Relaxed structures: PbMoO4

One point defect at a time was put into PbMoO4: O vacancy; Pb vacancy; Mo interstitial. The perfect cell has 24 atoms. Its lattice was held, and the atoms relaxed.

A neutral O vacancy in PbMoO4 (I41/a), 24-atom cell, spin-polarized, relaxed in r2SCAN:
23
Lattice="-2.7273 -2.7273 -6.0334 2.7273 2.7273 -6.0334 5.4546 -5.4546 0" pbc="T T T"
O 1.349 -1.915 -11.21
O 3.664 -3.966 -10.647
Mo 2.615 -5.182 -9.093
Pb 5.382 -2.785 -9.01
O 3.599 -4.038 -7.984
O 1.969 -1.205 -8.031
O 6.319 -4.132 -7.158
O 4.681 -1.459 -6.905
O -0.662 -1.3 -6.903
O 1.006 -4.762 -6.735
Mo 5.461 -5.312 -6.116
Pb 2.663 -2.789 -6.075
Mo 5.361 -0.27 -5.785
O 4.213 -4.484 -5.188
O 1.228 -0.455 -4.992
O 1.12 -3.534 -4.036
O -1.304 -1.931 -3.971
O 3.877 -1.697 -3.987
Pb 2.662 0.07 -3.187
Mo -0.026 -2.684 -3.002
O 5.115 -4.105 -2.421
O 0.903 -1.441 -2.072
Pb 0.178 0.056 -0.317

A neutral O vacancy in PbMoO4 (I41/a), 24-atom cell, spin-polarized, relaxed in PBEsol:
23
Lattice="-2.7139 -2.7139 -5.993 2.7139 2.7139 -5.993 5.4278 -5.4278 0" pbc="T T T"
O 1.347 -1.871 -11.137
O 3.658 -4.084 -10.541
Mo 2.593 -5.122 -9.024
Pb 5.39 -2.757 -8.958
O 1.928 -1.2 -7.972
O 3.602 -4.042 -7.894
O 6.315 -4.081 -7.129
O 4.628 -1.463 -6.863
O -0.688 -1.274 -6.905
O 1.066 -4.851 -6.592
Mo 5.422 -5.265 -6.11
Pb 2.622 -2.78 -6.035
Mo 5.31 -0.332 -5.681
O 4.199 -4.438 -5.144
O 1.211 -0.468 -4.996
O 1.134 -3.529 -3.99
O -1.289 -1.911 -3.969
O 3.901 -1.608 -4.02
Pb 2.606 0.147 -3.19
Mo -0.025 -2.667 -2.977
O 5.05 -4.068 -2.448
O 0.91 -1.418 -2.067
Pb 0.183 0.053 -0.282

A neutral Pb vacancy in PbMoO4 (I41/a), 24-atom cell, relaxed in r2SCAN:
23
Lattice="-2.7273 -2.7273 -6.0334 2.7273 2.7273 -6.0334 5.4546 -5.4546 0" pbc="T T T"
O 3.492 -3.898 -11.224
O 1.249 -1.938 -11.001
Mo 2.727 0 -8.864
O 1.705 -1.544 -8.22
O 3.398 -4.278 -8.116
O 4.11 -0.974 -7.137
O 1.344 0.974 -7.137
O 0.671 -4.257 -6.84
O -0.671 -1.198 -6.84
Pb 2.786 -8.044 -6.066
Pb 2.668 -2.865 -6.066
Mo 0.298 0.042 -6.038
Mo 5.157 -0.042 -6.038
O 4.69 -4.284 -5.19
O 1.478 -0.79 -4.968
O 1.12 -3.451 -3.906
O -1.12 -2.004 -3.906
O 6.972 -3.629 -3.83
O 3.938 -1.825 -3.83
Mo 5.455 -2.727 -3.144
Pb 2.727 0 -3.124
O 1.022 -1.183 -2.186
O 4.784 -3.904 -2.082

A neutral Pb vacancy in PbMoO4 (I41/a), 24-atom cell, relaxed in PBEsol:
23
Lattice="-2.7139 -2.7139 -5.993 2.7139 2.7139 -5.993 5.4278 -5.4278 0" pbc="T T T"
O 3.482 -3.908 -11.128
O 1.253 -1.913 -10.922
Mo 2.714 0 -8.795
O 3.365 -4.244 -8.091
O 1.708 -1.522 -8.128
O 4.094 -0.991 -7.087
O 1.334 0.991 -7.087
O 0.685 -4.26 -6.807
O -0.685 -1.168 -6.807
Pb 2.778 -8.01 -6.001
Pb 2.65 -2.845 -6.001
Mo 5.136 -0.057 -5.989
Mo 0.291 0.057 -5.989
O 4.659 -4.234 -5.135
O 1.461 -0.801 -4.929
O 1.127 -3.436 -3.884
O -1.127 -1.992 -3.884
O 6.958 -3.608 -3.847
O 3.898 -1.82 -3.847
Mo 5.428 -2.714 -3.167
Pb 2.714 0 -3.086
O 4.777 -3.898 -2.098
O 1.006 -1.192 -2.135

A neutral Mo interstitial in PbMoO4 (I41/a), 24-atom cell, relaxed in r2SCAN:
25
Lattice="-2.7273 -2.7273 -6.0334 2.7273 2.7273 -6.0334 5.4546 -5.4546 0" pbc="T T T"
Mo 2.727 -2.727 -11.877
O 3.924 -3.747 -10.997
O 1.531 -1.707 -10.997
Pb 5.51 -3.071 -9.206
Pb -0.056 -2.384 -9.206
O 3.42 -4.26 -8.177
O 2.035 -1.194 -8.177
O 0.898 -4.228 -6.931
O 6.177 -4.234 -6.929
O -0.722 -1.221 -6.929
O 4.557 -1.226 -6.931
Pb 2.727 -2.727 -6.105
Mo 0 0 -5.871
O 4.064 -4.673 -5.032
O 1.391 -0.781 -5.032
O 6.38 -3.667 -4.164
O -0.925 -1.788 -4.164
O 1.59 -3.768 -3.941
O 3.865 -1.687 -3.941
Mo 0.184 -2.786 -3.14
Mo 5.27 -2.669 -3.14
Mo 2.727 -2.727 -2.327
O 4.49 -3.924 -1.989
O 0.965 -1.53 -1.989
Pb 0 0 -0.186

A neutral Mo interstitial in PbMoO4 (I41/a), 24-atom cell, relaxed in PBEsol:
25
Lattice="-2.7139 -2.7139 -5.993 2.7139 2.7139 -5.993 5.4278 -5.4278 0" pbc="T T T"
Mo 2.714 -2.714 -11.791
O 3.866 -3.777 -10.894
O 1.562 -1.651 -10.894
Pb 5.477 -3.05 -9.105
Pb -0.049 -2.378 -9.105
O 3.394 -4.281 -8.144
O 2.034 -1.146 -8.144
O 0.911 -4.231 -6.895
O 6.159 -4.228 -6.862
O -0.731 -1.2 -6.862
O 4.517 -1.197 -6.895
Pb 2.714 -2.714 -6.062
Mo 0 0 -5.78
O 4.043 -4.591 -4.963
O 1.384 -0.836 -4.963
O 6.384 -3.717 -4.158
O -0.956 -1.711 -4.158
O 1.608 -3.744 -3.933
O 3.819 -1.684 -3.933
Mo 0.183 -2.745 -3.175
Mo 5.245 -2.683 -3.175
Mo 2.714 -2.714 -2.336
O 4.448 -3.913 -1.999
O 0.98 -1.515 -1.999
Pb 0 0 -0.169
